Relaxed structures: Mg8SeTe7

In Mg8SeTe7, a fraction x of the Mg atoms was replaced by Zn. Every composition used one cell of 16 atoms with 8 of these sites, and the atoms and the lattice relaxed.

Mg8SeTe7 (Pmm2), relaxed in optPBE-vdW (VASP):
{"group": "Pmm2", "cell": {"a": 4.563, "b": 9.127, "c": 12.856}, "sites": [["Mg", "1a", 0, 0, 0.005], ["Mg", "1a", 0, 0, 0.4991], ["Mg", "1b", 0, 0.5, 0.0011], ["Mg", "1b", 0, 0.5, 0.4846], ["Mg", "2h", 0.5, 0.251, 0.747], ["Mg", "2h", 0.5, 0.264, 0.2584], ["Se", "1d", 0.5, 0.5, 0.3762], ["Te", "1c", 0.5, 0, 0.3733], ["Te", "1c", 0.5, 0, 0.8753], ["Te", "1d", 0.5, 0.5, 0.8747], ["Te", "2g", 0, 0.2535, 0.1309], ["Te", "2g", 0, 0.2555, 0.6192]]}

Mg8SeTe7 (Pmm2), relaxed in BLYP (VASP):
{"group": "Pmm2", "cell": {"a": 4.617, "b": 9.236, "c": 13.027}, "sites": [["Mg", "1a", 0, 0, 0.0047], ["Mg", "1a", 0, 0, 0.4989], ["Mg", "1b", 0, 0.5, 0.0012], ["Mg", "1b", 0, 0.5, 0.4854], ["Mg", "2h", 0.5, 0.2512, 0.7471], ["Mg", "2h", 0.5, 0.2636, 0.258], ["Se", "1d", 0.5, 0.5, 0.3756], ["Te", "1c", 0.5, 0, 0.3737], ["Te", "1c", 0.5, 0, 0.8753], ["Te", "1d", 0.5, 0.5, 0.8747], ["Te", "2g", 0, 0.2536, 0.1306], ["Te", "2g", 0, 0.2548, 0.6194]]}

Mg8SeTe7 (Pmm2), relaxed in r2SCAN+D3(BJ)-ATM (our DFT code):
{"group": "Pmm2", "cell": {"a": 4.509, "b": 9.022, "c": 12.702}, "sites": [["Mg", "1a", 0, 0, 0.0052], ["Mg", "1a", 0, 0, 0.4992], ["Mg", "1b", 0, 0.5, 0.0011], ["Mg", "1b", 0, 0.5, 0.4839], ["Mg", "2h", 0.5, 0.2509, 0.7469], ["Mg", "2h", 0.5, 0.2643, 0.2587], ["Se", "1d", 0.5, 0.5, 0.3763], ["Te", "1c", 0.5, 0, 0.3731], ["Te", "1c", 0.5, 0, 0.8754], ["Te", "1d", 0.5, 0.5, 0.8746], ["Te", "2g", 0, 0.2536, 0.1311], ["Te", "2g", 0, 0.2558, 0.619]]}

Mg8SeTe7 (Pmm2), relaxed in B3LYP (our DFT code):
{"group": "Pmm2", "cell": {"a": 4.568, "b": 9.14, "c": 12.902}, "sites": [["Mg", "1a", 0, 0, 0.0047], ["Mg", "1a", 0, 0, 0.4991], ["Mg", "1b", 0, 0.5, 0.0012], ["Mg", "1b", 0, 0.5, 0.4853], ["Mg", "2h", 0.5, 0.2512, 0.7471], ["Mg", "2h", 0.5, 0.2635, 0.2581], ["Se", "1d", 0.5, 0.5, 0.3757], ["Te", "1c", 0.5, 0, 0.3737], ["Te", "1c", 0.5, 0, 0.8752], ["Te", "1d", 0.5, 0.5, 0.8748], ["Te", "2g", 0, 0.2535, 0.1306], ["Te", "2g", 0, 0.255, 0.6194]]}

Mg7ZnSeTe7 (Pmm2), relaxed in PBEsol (our DFT code):
{"group": "Pmm2", "cell": {"a": 4.473, "b": 8.959, "c": 12.653}, "sites": [["Mg", "1a", 0, 0, 0.5001], ["Mg", "1b", 0, 0.5, 0.001], ["Mg", "1b", 0, 0.5, 0.4834], ["Mg", "2h", 0.5, 0.2464, 0.7512], ["Mg", "2h", 0.5, 0.261, 0.2543], ["Se", "1d", 0.5, 0.5, 0.3722], ["Te", "1c", 0.5, 0, 0.3729], ["Te", "1c", 0.5, 0, 0.8882], ["Te", "1d", 0.5, 0.5, 0.8744], ["Te", "2g", 0, 0.2441, 0.1245], ["Te", "2g", 0, 0.2555, 0.6213], ["Zn", "1a", 0, 0, 0.0054]]}

Mg7ZnSeTe7 (Pmm2), relaxed in r2SCAN (our DFT code):
{"group": "Pmm2", "cell": {"a": 4.494, "b": 8.996, "c": 12.711}, "sites": [["Mg", "1a", 0, 0, 0.4999], ["Mg", "1b", 0, 0.5, 0.0008], ["Mg", "1b", 0, 0.5, 0.4836], ["Mg", "2h", 0.5, 0.2472, 0.7508], ["Mg", "2h", 0.5, 0.261, 0.2547], ["Se", "1d", 0.5, 0.5, 0.3722], ["Te", "1c", 0.5, 0, 0.3732], ["Te", "1c", 0.5, 0, 0.8868], ["Te", "1d", 0.5, 0.5, 0.8746], ["Te", "2g", 0, 0.2454, 0.1251], ["Te", "2g", 0, 0.2551, 0.6211], ["Zn", "1a", 0, 0, 0.0056]]}

Mg7ZnSeTe7 (Pmm2), relaxed in optPBE-vdW (VASP):
{"group": "Pmm2", "cell": {"a": 4.534, "b": 9.07, "c": 12.806}, "sites": [["Mg", "1a", 0, 0, 0.4996], ["Mg", "1b", 0, 0.5, 0.0004], ["Mg", "1b", 0, 0.5, 0.4841], ["Mg", "2h", 0.5, 0.2479, 0.7502], ["Mg", "2h", 0.5, 0.2613, 0.2552], ["Se", "1d", 0.5, 0.5, 0.373], ["Te", "1c", 0.5, 0, 0.3731], ["Te", "1c", 0.5, 0, 0.8847], ["Te", "1d", 0.5, 0.5, 0.8745], ["Te", "2g", 0, 0.2472, 0.1262], ["Te", "2g", 0, 0.2549, 0.6209], ["Zn", "1a", 0, 0, 0.0057]]}

Mg7ZnSeTe7 (Pmm2), relaxed in r2SCAN+D3(BJ)-ATM (our DFT code):
{"group": "Pmm2", "cell": {"a": 4.472, "b": 8.954, "c": 12.649}, "sites": [["Mg", "1a", 0, 0, 0.4999], ["Mg", "1b", 0, 0.5, 0.0008], ["Mg", "1b", 0, 0.5, 0.4835], ["Mg", "2h", 0.5, 0.2471, 0.7508], ["Mg", "2h", 0.5, 0.2612, 0.2548], ["Se", "1d", 0.5, 0.5, 0.3724], ["Te", "1c", 0.5, 0, 0.373], ["Te", "1c", 0.5, 0, 0.8868], ["Te", "1d", 0.5, 0.5, 0.8745], ["Te", "2g", 0, 0.2454, 0.1252], ["Te", "2g", 0, 0.2553, 0.621], ["Zn", "1a", 0, 0, 0.0055]]}

Mg4Zn4SeTe7 (Pmm2), relaxed in PBEsol (our DFT code):
{"group": "Pmm2", "cell": {"a": 4.36, "b": 8.746, "c": 12.476}, "sites": [["Mg", "2h", 0.5, 0.2503, 0.7477], ["Mg", "2h", 0.5, 0.266, 0.2582], ["Se", "1d", 0.5, 0.5, 0.3844], ["Te", "1c", 0.5, 0, 0.379], ["Te", "1c", 0.5, 0, 0.8845], ["Te", "1d", 0.5, 0.5, 0.8824], ["Te", "2g", 0, 0.2531, 0.6111], ["Te", "2g", 0, 0.2533, 0.1217], ["Zn", "1a", 0, 0, 0.0053], ["Zn", "1a", 0, 0, 0.4969], ["Zn", "1b", 0, 0.5, 0.001], ["Zn", "1b", 0, 0.5, 0.4889]]}

Mg4Zn4SeTe7 (Pmm2), relaxed in r2SCAN (our DFT code):
{"group": "Pmm2", "cell": {"a": 4.392, "b": 8.804, "c": 12.525}, "sites": [["Mg", "2h", 0.5, 0.2505, 0.7477], ["Mg", "2h", 0.5, 0.2655, 0.2582], ["Se", "1d", 0.5, 0.5, 0.3829], ["Te", "1c", 0.5, 0, 0.3787], ["Te", "1c", 0.5, 0, 0.8834], ["Te", "1d", 0.5, 0.5, 0.8817], ["Te", "2g", 0, 0.2533, 0.612], ["Te", "2g", 0, 0.2533, 0.1227], ["Zn", "1a", 0, 0, 0.0052], ["Zn", "1a", 0, 0, 0.497], ["Zn", "1b", 0, 0.5, 0.0012], ["Zn", "1b", 0, 0.5, 0.4888]]}

Mg4Zn4SeTe7 (Pmm2), relaxed in optPBE-vdW (VASP):
{"group": "Pmm2", "cell": {"a": 4.452, "b": 8.916, "c": 12.628}, "sites": [["Mg", "2h", 0.5, 0.2508, 0.7477], ["Mg", "2h", 0.5, 0.2653, 0.258], ["Se", "1d", 0.5, 0.5, 0.3813], ["Te", "1c", 0.5, 0, 0.3774], ["Te", "1c", 0.5, 0, 0.8818], ["Te", "1d", 0.5, 0.5, 0.8805], ["Te", "2g", 0, 0.2531, 0.6136], ["Te", "2g", 0, 0.2532, 0.1241], ["Zn", "1a", 0, 0, 0.0049], ["Zn", "1a", 0, 0, 0.4968], ["Zn", "1b", 0, 0.5, 0.0013], ["Zn", "1b", 0, 0.5, 0.4893]]}

Mg4Zn4SeTe7 (Pmm2), relaxed in BLYP (VASP):
{"group": "Pmm2", "cell": {"a": 4.525, "b": 9.05, "c": 12.798}, "sites": [["Mg", "2h", 0.5, 0.251, 0.7478], ["Mg", "2h", 0.5, 0.265, 0.2577], ["Se", "1d", 0.5, 0.5, 0.3798], ["Te", "1c", 0.5, 0, 0.3772], ["Te", "1c", 0.5, 0, 0.8809], ["Te", "1d", 0.5, 0.5, 0.8798], ["Te", "2g", 0, 0.2527, 0.6146], ["Te", "2g", 0, 0.2534, 0.1247], ["Zn", "1a", 0, 0, 0.0047], ["Zn", "1a", 0, 0, 0.4967], ["Zn", "1b", 0, 0.5, 0.0013], ["Zn", "1b", 0, 0.5, 0.4902]]}

Mg4Zn4SeTe7 (Pmm2), relaxed in r2SCAN+D3(BJ)-ATM (our DFT code):
{"group": "Pmm2", "cell": {"a": 4.37, "b": 8.763, "c": 12.469}, "sites": [["Mg", "2h", 0.5, 0.2504, 0.7477], ["Mg", "2h", 0.5, 0.2657, 0.2583], ["Se", "1d", 0.5, 0.5, 0.383], ["Te", "1c", 0.5, 0, 0.3784], ["Te", "1c", 0.5, 0, 0.8835], ["Te", "1d", 0.5, 0.5, 0.8816], ["Te", "2g", 0, 0.2533, 0.612], ["Te", "2g", 0, 0.2533, 0.1228], ["Zn", "1a", 0, 0, 0.0054], ["Zn", "1a", 0, 0, 0.497], ["Zn", "1b", 0, 0.5, 0.0011], ["Zn", "1b", 0, 0.5, 0.4886]]}

Mg4Zn4SeTe7 (Pmm2), relaxed in B3LYP (our DFT code):
{"group": "Pmm2", "cell": {"a": 4.464, "b": 8.941, "c": 12.688}, "sites": [["Mg", "2h", 0.5, 0.2509, 0.7478], ["Mg", "2h", 0.5, 0.2647, 0.2578], ["Se", "1d", 0.5, 0.5, 0.3803], ["Te", "1c", 0.5, 0, 0.3777], ["Te", "1c", 0.5, 0, 0.8812], ["Te", "1d", 0.5, 0.5, 0.8801], ["Te", "2g", 0, 0.2531, 0.6141], ["Te", "2g", 0, 0.2533, 0.1243], ["Zn", "1a", 0, 0, 0.0047], ["Zn", "1a", 0, 0, 0.4971], ["Zn", "1b", 0, 0.5, 0.0013], ["Zn", "1b", 0, 0.5, 0.4897]]}

Mg4Zn4SeTe7 (Pmm2), relaxed in LDA (CP2K):
{"group": "Pmm2", "cell": {"a": 4.34, "b": 8.706, "c": 12.388}, "sites": [["Mg", "2h", 0.5, 0.2514, 0.7472], ["Mg", "2h", 0.5, 0.2662, 0.2588], ["Se", "1d", 0.5, 0.5, 0.3855], ["Te", "1c", 0.5, 0, 0.3801], ["Te", "1c", 0.5, 0, 0.8843], ["Te", "1d", 0.5, 0.5, 0.8831], ["Te", "2g", 0, 0.2532, 0.1214], ["Te", "2g", 0, 0.2534, 0.6103], ["Zn", "1a", 0, 0, 0.0048], ["Zn", "1a", 0, 0, 0.4972], ["Zn", "1b", 0, 0.5, 0.0012], ["Zn", "1b", 0, 0.5, 0.4885]]}

MgZn7SeTe7 (Pmm2), relaxed in PBEsol (our DFT code):
{"group": "Pmm2", "cell": {"a": 4.294, "b": 8.557, "c": 12.095}, "sites": [["Mg", "1b", 0, 0.5, 0.4816], ["Se", "1d", 0.5, 0.5, 0.3634], ["Te", "1c", 0.5, 0, 0.3758], ["Te", "1c", 0.5, 0, 0.8788], ["Te", "1d", 0.5, 0.5, 0.8759], ["Te", "2g", 0, 0.2484, 0.6267], ["Te", "2g", 0, 0.2519, 0.128], ["Zn", "1a", 0, 0, 0.004], ["Zn", "1a", 0, 0, 0.5018], ["Zn", "1b", 0, 0.5, 0.0006], ["Zn", "2h", 0.5, 0.2485, 0.7515], ["Zn", "2h", 0.5, 0.2567, 0.2528]]}

MgZn7SeTe7 (Pmm2), relaxed in r2SCAN (our DFT code):
{"group": "Pmm2", "cell": {"a": 4.322, "b": 8.619, "c": 12.186}, "sites": [["Mg", "1b", 0, 0.5, 0.4817], ["Se", "1d", 0.5, 0.5, 0.3648], ["Te", "1c", 0.5, 0, 0.3757], ["Te", "1c", 0.5, 0, 0.8786], ["Te", "1d", 0.5, 0.5, 0.8758], ["Te", "2g", 0, 0.2488, 0.626], ["Te", "2g", 0, 0.2522, 0.1282], ["Zn", "1a", 0, 0, 0.0041], ["Zn", "1a", 0, 0, 0.5018], ["Zn", "1b", 0, 0.5, 0.0006], ["Zn", "2h", 0.5, 0.2485, 0.7511], ["Zn", "2h", 0.5, 0.2574, 0.2531]]}

MgZn7SeTe7 (Pmm2), relaxed in optPBE-vdW (VASP):
{"group": "Pmm2", "cell": {"a": 4.387, "b": 8.754, "c": 12.354}, "sites": [["Mg", "1b", 0, 0.5, 0.482], ["Se", "1d", 0.5, 0.5, 0.367], ["Te", "1c", 0.5, 0, 0.3758], ["Te", "1c", 0.5, 0, 0.8779], ["Te", "1d", 0.5, 0.5, 0.8757], ["Te", "2g", 0, 0.2502, 0.625], ["Te", "2g", 0, 0.2522, 0.1284], ["Zn", "1a", 0, 0, 0.0038], ["Zn", "1a", 0, 0, 0.5021], ["Zn", "1b", 0, 0.5, 0.0007], ["Zn", "2h", 0.5, 0.2491, 0.7505], ["Zn", "2h", 0.5, 0.2575, 0.2536]]}

MgZn7SeTe7 (Pmm2), relaxed in r2SCAN+D3(BJ)-ATM (our DFT code):
{"group": "Pmm2", "cell": {"a": 4.303, "b": 8.579, "c": 12.126}, "sites": [["Mg", "1b", 0, 0.5, 0.4816], ["Se", "1d", 0.5, 0.5, 0.3649], ["Te", "1c", 0.5, 0, 0.3757], ["Te", "1c", 0.5, 0, 0.8786], ["Te", "1d", 0.5, 0.5, 0.8758], ["Te", "2g", 0, 0.2491, 0.6259], ["Te", "2g", 0, 0.2521, 0.1282], ["Zn", "1a", 0, 0, 0.004], ["Zn", "1a", 0, 0, 0.5018], ["Zn", "1b", 0, 0.5, 0.0006], ["Zn", "2h", 0.5, 0.2486, 0.7511], ["Zn", "2h", 0.5, 0.2573, 0.2532]]}

Zn8SeTe7 (Pmm2), relaxed in HSE06 (our DFT code):
{"group": "Pmm2", "cell": {"a": 4.309, "b": 8.618, "c": 12.17}, "sites": [["Se", "1d", 0.5, 0.5, 0.3755], ["Te", "1c", 0.5, 0, 0.3741], ["Te", "1c", 0.5, 0, 0.8753], ["Te", "1d", 0.5, 0.5, 0.8747], ["Te", "2g", 0, 0.2535, 0.1296], ["Te", "2g", 0, 0.2538, 0.6204], ["Zn", "1a", 0, 0, 0.0042], ["Zn", "1a", 0, 0, 0.4993], ["Zn", "1b", 0, 0.5, 0.0006], ["Zn", "1b", 0, 0.5, 0.4874], ["Zn", "2h", 0.5, 0.2511, 0.7476], ["Zn", "2h", 0.5, 0.2624, 0.2569]]}

Zn8SeTe7 (Pmm2), relaxed in optPBE-vdW (VASP):
{"group": "Pmm2", "cell": {"a": 4.364, "b": 8.717, "c": 12.269}, "sites": [["Se", "1d", 0.5, 0.5, 0.3756], ["Te", "1c", 0.5, 0, 0.374], ["Te", "1c", 0.5, 0, 0.8753], ["Te", "1d", 0.5, 0.5, 0.8748], ["Te", "2g", 0, 0.2535, 0.1296], ["Te", "2g", 0, 0.2536, 0.6204], ["Zn", "1a", 0, 0, 0.0042], ["Zn", "1a", 0, 0, 0.499], ["Zn", "1b", 0, 0.5, 0.0006], ["Zn", "1b", 0, 0.5, 0.4879], ["Zn", "2h", 0.5, 0.2512, 0.7475], ["Zn", "2h", 0.5, 0.2622, 0.2567]]}

Zn8SeTe7 (Pmm2), relaxed in r2SCAN+D3(BJ)-ATM (our DFT code):
{"group": "Pmm2", "cell": {"a": 4.274, "b": 8.54, "c": 12.026}, "sites": [["Se", "1d", 0.5, 0.5, 0.3756], ["Te", "1c", 0.5, 0, 0.3741], ["Te", "1c", 0.5, 0, 0.8753], ["Te", "1d", 0.5, 0.5, 0.8747], ["Te", "2g", 0, 0.2536, 0.1298], ["Te", "2g", 0, 0.254, 0.6202], ["Zn", "1a", 0, 0, 0.0043], ["Zn", "1a", 0, 0, 0.4993], ["Zn", "1b", 0, 0.5, 0.0005], ["Zn", "1b", 0, 0.5, 0.487], ["Zn", "2h", 0.5, 0.2511, 0.7475], ["Zn", "2h", 0.5, 0.2625, 0.257]]}

Zn8SeTe7 (Pmm2), relaxed in LDA (CP2K):
{"group": "Pmm2", "cell": {"a": 4.234, "b": 8.457, "c": 11.901}, "sites": [["Se", "1d", 0.5, 0.5, 0.3757], ["Te", "1c", 0.5, 0, 0.374], ["Te", "1c", 0.5, 0, 0.8753], ["Te", "1d", 0.5, 0.5, 0.8747], ["Te", "2g", 0, 0.2536, 0.1298], ["Te", "2g", 0, 0.254, 0.6202], ["Zn", "1a", 0, 0, 0.0043], ["Zn", "1a", 0, 0, 0.4993], ["Zn", "1b", 0, 0.5, 0.0005], ["Zn", "1b", 0, 0.5, 0.4868], ["Zn", "2h", 0.5, 0.2511, 0.7475], ["Zn", "2h", 0.5, 0.2626, 0.2571]]}
